Relaxed structures: In4GaAl2P7

A uniaxial stress strained In4GaAl2P7 along [0001]. Positive strain is tensile. Indices refer to the conventional cell of the ordered crystal (R3m). The atoms and the rest of the lattice relaxed, so that the only stress is the imposed one.

In4GaAl2P7 (R3m), relaxed in PBEsol (VASP):
{"group": "R3m", "cell": {"a": 4.028, "c": 69.192}, "sites": [["Al", "3a", 0, 0, 0.4293], ["Al", "3a", 0, 0, 0.8571], ["Ga", "3a", 0, 0, 0.285], ["In", "3a", 0, 0, 0.1434], ["In", "3a", 0, 0, 0.5712], ["In", "3a", 0, 0, 0.7156], ["In", "3a", 0, 0, 0.9989], ["P", "3a", 0, 0, 0.0355], ["P", "3a", 0, 0, 0.1803], ["P", "3a", 0, 0, 0.3189], ["P", "3a", 0, 0, 0.4633], ["P", "3a", 0, 0, 0.608], ["P", "3a", 0, 0, 0.7525], ["P", "3a", 0, 0, 0.8911]]}

In4GaAl2P7 (R3m), -1% uniaxial strain along [0001], relaxed in PBEsol (VASP):
{"group": "R3m", "cell": {"a": 4.037, "c": 68.5}, "sites": [["Al", "3a", 0, 0, 0.4292], ["Al", "3a", 0, 0, 0.857], ["Ga", "3a", 0, 0, 0.2849], ["In", "3a", 0, 0, 0.1433], ["In", "3a", 0, 0, 0.5711], ["In", "3a", 0, 0, 0.7155], ["In", "3a", 0, 0, 0.9988], ["P", "3a", 0, 0, 0.0356], ["P", "3a", 0, 0, 0.1804], ["P", "3a", 0, 0, 0.319], ["P", "3a", 0, 0, 0.4634], ["P", "3a", 0, 0, 0.6081], ["P", "3a", 0, 0, 0.7526], ["P", "3a", 0, 0, 0.8912]]}

In4GaAl2P7 (R3m), -2% uniaxial strain along [0001], relaxed in PBEsol (VASP):
{"group": "R3m", "cell": {"a": 4.047, "c": 67.808}, "sites": [["Al", "3a", 0, 0, 0.4291], ["Al", "3a", 0, 0, 0.8568], ["Ga", "3a", 0, 0, 0.2847], ["In", "3a", 0, 0, 0.1432], ["In", "3a", 0, 0, 0.571], ["In", "3a", 0, 0, 0.7154], ["In", "3a", 0, 0, 0.9987], ["P", "3a", 0, 0, 0.0357], ["P", "3a", 0, 0, 0.1805], ["P", "3a", 0, 0, 0.3191], ["P", "3a", 0, 0, 0.4635], ["P", "3a", 0, 0, 0.6081], ["P", "3a", 0, 0, 0.7527], ["P", "3a", 0, 0, 0.8913]]}

In4GaAl2P7 (R3m), -3% uniaxial strain along [0001], relaxed in PBEsol (VASP):
{"group": "R3m", "cell": {"a": 4.057, "c": 67.116}, "sites": [["Al", "3a", 0, 0, 0.1433], ["Al", "3a", 0, 0, 0.571], ["Ga", "3a", 0, 0, 0.7154], ["In", "3a", 0, 0, 0.0014], ["In", "3a", 0, 0, 0.2846], ["In", "3a", 0, 0, 0.4292], ["In", "3a", 0, 0, 0.8569], ["P", "3a", 0, 0, 0.1086], ["P", "3a", 0, 0, 0.2471], ["P", "3a", 0, 0, 0.3918], ["P", "3a", 0, 0, 0.5364], ["P", "3a", 0, 0, 0.6808], ["P", "3a", 0, 0, 0.8194], ["P", "3a", 0, 0, 0.9642]]}

In4GaAl2P7 (R3m), -3% uniaxial strain along [0001], other dimensions held, relaxed in PBEsol (VASP):
{"group": "R3m", "cell": {"a": 4.028, "c": 67.116}, "sites": [["Al", "3a", 0, 0, 0.429], ["Al", "3a", 0, 0, 0.8567], ["Ga", "3a", 0, 0, 0.2846], ["In", "3a", 0, 0, 0.1432], ["In", "3a", 0, 0, 0.5709], ["In", "3a", 0, 0, 0.7154], ["In", "3a", 0, 0, 0.9987], ["P", "3a", 0, 0, 0.0358], ["P", "3a", 0, 0, 0.1806], ["P", "3a", 0, 0, 0.3191], ["P", "3a", 0, 0, 0.4635], ["P", "3a", 0, 0, 0.6082], ["P", "3a", 0, 0, 0.7529], ["P", "3a", 0, 0, 0.8913]]}
